Relaxed structures: Pb2TiSnO6

A uniaxial stress strained Pb2TiSnO6 along [110]. Positive strain is tensile. The atoms and the rest of the lattice relaxed, so that the only stress is the imposed one.

Pb2TiSnO6 (Fm-3m), -2% uniaxial strain along [110], relaxed in PBE (VASP):
{"group": "Immm", "cell": {"a": 5.609, "b": 5.78, "c": 8.139}, "sites": [["O", "4i", 0, 0, 0.2442], ["O", "8n", 0.2487, 0.2388, 0], ["Pb", "4j", 0, 0.5, 0.2622], ["Sn", "2c", 0, 0, 0.5], ["Ti", "2a", 0, 0, 0]]}

Pb2TiSnO6 (Fm-3m), -1% uniaxial strain along [110], relaxed in PBE (VASP):
{"group": "Immm", "cell": {"a": 5.667, "b": 5.757, "c": 8.114}, "sites": [["O", "4i", 0, 0, 0.244], ["O", "8n", 0.2475, 0.2402, 0], ["Pb", "4j", 0, 0.5, 0.2591], ["Sn", "2c", 0, 0, 0.5], ["Ti", "2a", 0, 0, 0]]}

Pb2TiSnO6 (Fm-3m), +1% uniaxial strain along [110], relaxed in PBE (VASP):
{"group": "Immm", "cell": {"a": 5.698, "b": 5.781, "c": 8.084}, "sites": [["O", "4i", 0, 0, 0.2437], ["O", "8n", 0.248, 0.2398, 0], ["Pb", "4j", 0, 0.5, 0.2603], ["Sn", "2c", 0, 0, 0.5], ["Ti", "2a", 0, 0, 0]]}

Pb2TiSnO6 (Fm-3m), +2% uniaxial strain along [110], relaxed in PBE (VASP):
{"group": "Immm", "cell": {"a": 5.681, "b": 5.838, "c": 8.068}, "sites": [["O", "4i", 0, 0, 0.2437], ["O", "8n", 0.2497, 0.2624, 0.5], ["Pb", "4j", 0, 0.5, 0.2654], ["Sn", "2c", 0, 0, 0.5], ["Ti", "2a", 0, 0, 0]]}

Pb2TiSnO6 (Fm-3m), +2% uniaxial strain along [110], other dimensions held, relaxed in PBE (VASP):
{"group": "Immm", "cell": {"a": 5.724, "b": 5.838, "c": 8.095}, "sites": [["O", "4i", 0, 0, 0.2435], ["O", "8n", 0.2493, 0.2627, 0.5], ["Pb", "4j", 0, 0.5, 0.2666], ["Sn", "2c", 0, 0, 0.5], ["Ti", "2a", 0, 0, 0]]}
